Relaxed structures: NbWFe2Co8

In NbWFe2Co8, every Nb atom was replaced by V or Ta. Each began in the structure of NbWFe2Co8, and the atoms and the lattice relaxed within its symmetry.

NbWFe2Co8 (P-4m2), spin-polarized, relaxed in r2SCAN (doubtful):
{"group": "P-4m2", "cell": {"a": 4.657, "c": 13.197}, "sites": [["Co", "4j", 0, 0.2483, 0.8156], ["Co", "4j", 0, 0.2549, 0.3102], ["Co", "4k", 0.2484, 0.5, 0.4367], ["Co", "4k", 0.2485, 0.5, 0.9378], ["Fe", "1a", 0, 0, 0], ["Fe", "1d", 0, 0, 0.5], ["Fe", "2f", 0.5, 0.5, 0.2436], ["Nb", "2g", 0, 0.5, 0.6277], ["W", "2g", 0, 0.5, 0.1228]]}

VWFe2Co8 (P-4m2), spin-polarized, relaxed in r2SCAN (doubtful):
{"group": "P-4m2", "cell": {"a": 4.632, "c": 13.128}, "sites": [["Co", "4j", 0, 0.2511, 0.3133], ["Co", "4j", 0, 0.2517, 0.8124], ["Co", "4k", 0.2477, 0.5, 0.9378], ["Co", "4k", 0.2493, 0.5, 0.4369], ["Fe", "1a", 0, 0, 0], ["Fe", "1d", 0, 0, 0.5], ["Fe", "2f", 0.5, 0.5, 0.2466], ["V", "2g", 0, 0.5, 0.6244], ["W", "2g", 0, 0.5, 0.1271]]}

TaWFe2Co8 (P-4m2), spin-polarized, relaxed in r2SCAN (doubtful):
{"group": "P-4m2", "cell": {"a": 4.652, "c": 13.176}, "sites": [["Co", "4j", 0, 0.2488, 0.815], ["Co", "4j", 0, 0.2541, 0.3106], ["Co", "4k", 0.2487, 0.5, 0.9376], ["Co", "4k", 0.2489, 0.5, 0.4369], ["Fe", "1a", 0, 0, 0], ["Fe", "1d", 0, 0, 0.5], ["Fe", "2f", 0.5, 0.5, 0.2451], ["Ta", "2g", 0, 0.5, 0.6277], ["W", "2g", 0, 0.5, 0.1229]]}
